Relaxed structures: Ga3SiCN3

In Ga3SiCN3, a fraction x of the N atoms was replaced by P. Every composition used one cell of 8 atoms with 3 of these sites, and the atoms and the lattice relaxed.

Ga3SiCN3 (Pm), relaxed in r2SCAN (VASP):
{"group": "Pm", "cell": {"a": 5.148, "b": 3.149, "c": 5.464, "beta": 90.34}, "sites": [["C", "1a", 0.1171, 0, 0.3501], ["Ga", "1a", 0.5042, 0, 0.3325], ["Ga", "1a", 0.9998, 0, 0.0004], ["Ga", "1b", 0.4997, 0.5, 0.825], ["N", "1a", 0.6193, 0, 0.9937], ["N", "1b", 0.1158, 0.5, 0.8088], ["N", "1b", 0.656, 0.5, 0.4991], ["Si", "1b", 0.0029, 0.5, 0.4993]]}

Ga3SiCN3 (Pm), relaxed in PBEsol (VASP):
{"group": "Pm", "cell": {"a": 5.142, "b": 3.145, "c": 5.453, "beta": 90.32}, "sites": [["C", "1a", 0.1175, 0, 0.349], ["Ga", "1a", 0.504, 0, 0.3327], ["Ga", "1a", 0.9999, 0, 0], ["Ga", "1b", 0.4998, 0.5, 0.8255], ["N", "1a", 0.6196, 0, 0.9939], ["N", "1b", 0.1163, 0.5, 0.8098], ["N", "1b", 0.6546, 0.5, 0.4991], ["Si", "1b", 0.0031, 0.5, 0.4988]]}

Ga3SiCN3 (Pm), relaxed in MS-B86bl (VASP):
{"group": "Pm", "cell": {"a": 5.158, "b": 3.161, "c": 5.476, "beta": 90.45}, "sites": [["C", "1a", 0.1176, 0, 0.3499], ["Ga", "1a", 0.5049, 0, 0.332], ["Ga", "1a", 0.9991, 0, 0.9998], ["Ga", "1b", 0.4996, 0.5, 0.8251], ["N", "1a", 0.619, 0, 0.9934], ["N", "1b", 0.1157, 0.5, 0.8099], ["N", "1b", 0.6555, 0.5, 0.4993], ["Si", "1b", 0.0035, 0.5, 0.4994]]}

Ga3SiCPN2 (Pm), relaxed in PBEsol (VASP):
{"group": "Pm", "cell": {"a": 5.399, "b": 3.308, "c": 5.76, "beta": 90.72}, "sites": [["C", "1a", 0.1124, 0, 0.3614], ["Ga", "1a", 0.0468, 0, 0.9981], ["Ga", "1a", 0.4896, 0, 0.3668], ["Ga", "1b", 0.478, 0.5, 0.7881], ["N", "1b", 0.1159, 0.5, 0.797], ["N", "1b", 0.6547, 0.5, 0.4958], ["P", "1a", 0.6256, 0, 0.0009], ["Si", "1b", 0.9918, 0.5, 0.5008]]}

Ga3SiCPN2 (Pm), relaxed in MS-B86bl (VASP):
{"group": "Pm", "cell": {"a": 5.419, "b": 3.325, "c": 5.808, "beta": 90.59}, "sites": [["C", "1a", 0.1116, 0, 0.3622], ["Ga", "1a", 0.0461, 0, 0.9986], ["Ga", "1a", 0.4887, 0, 0.3647], ["Ga", "1b", 0.4801, 0.5, 0.7885], ["N", "1b", 0.117, 0.5, 0.7959], ["N", "1b", 0.6548, 0.5, 0.4967], ["P", "1a", 0.6247, 0, 0.0005], ["Si", "1b", 0.9918, 0.5, 0.502]]}

Ga3SiCP2N (Pm), relaxed in PBEsol (VASP):
{"group": "Pm", "cell": {"a": 5.758, "b": 3.406, "c": 6.082, "beta": 90.08}, "sites": [["C", "1a", 0.1205, 0, 0.6717], ["Ga", "1a", 0.4715, 0, 0.6988], ["Ga", "1a", 0.9671, 0, 0.9721], ["Ga", "1b", 0.5294, 0.5, 0.1355], ["N", "1a", 0.624, 0, 0.9894], ["P", "1b", 0.1255, 0.5, 0.1796], ["P", "1b", 0.6442, 0.5, 0.5032], ["Si", "1b", 0.0326, 0.5, 0.5408]]}

Ga3SiCP2N (Pm), relaxed in MS-B86bl (VASP):
{"group": "Pm", "cell": {"a": 5.789, "b": 3.426, "c": 6.12, "beta": 90.0}, "sites": [["C", "1a", 0.1203, 0, 0.3294], ["Ga", "1a", 0.4723, 0, 0.2983], ["Ga", "1a", 0.9688, 0, 0.0265], ["Ga", "1b", 0.529, 0.5, 0.8654], ["N", "1a", 0.625, 0, 0.0105], ["P", "1b", 0.125, 0.5, 0.8209], ["P", "1b", 0.6435, 0.5, 0.4969], ["Si", "1b", 0.031, 0.5, 0.4609]]}

Ga3SiCP3 (Pm), relaxed in PBEsol (VASP):
{"group": "Pm", "cell": {"a": 6.032, "b": 3.569, "c": 6.359, "beta": 90.39}, "sites": [["C", "1a", 0.1167, 0, 0.6561], ["Ga", "1a", 0.0144, 0, 0.9668], ["Ga", "1a", 0.4544, 0, 0.6669], ["Ga", "1b", 0.5126, 0.5, 0.1771], ["P", "1a", 0.6289, 0, 0.9899], ["P", "1b", 0.1266, 0.5, 0.1847], ["P", "1b", 0.6408, 0.5, 0.5159], ["Si", "1b", 0.0204, 0.5, 0.5338]]}

Ga3SiCP3 (Pm), relaxed in MS-B86bl (VASP):
{"group": "Pm", "cell": {"a": 6.059, "b": 3.6, "c": 6.409, "beta": 90.36}, "sites": [["C", "1a", 0.1167, 0, 0.6576], ["Ga", "1a", 0.0154, 0, 0.9689], ["Ga", "1a", 0.4568, 0, 0.6681], ["Ga", "1b", 0.5136, 0.5, 0.1731], ["P", "1a", 0.6287, 0, 0.9898], ["P", "1b", 0.1266, 0.5, 0.1866], ["P", "1b", 0.6388, 0.5, 0.513], ["Si", "1b", 0.0182, 0.5, 0.534]]}
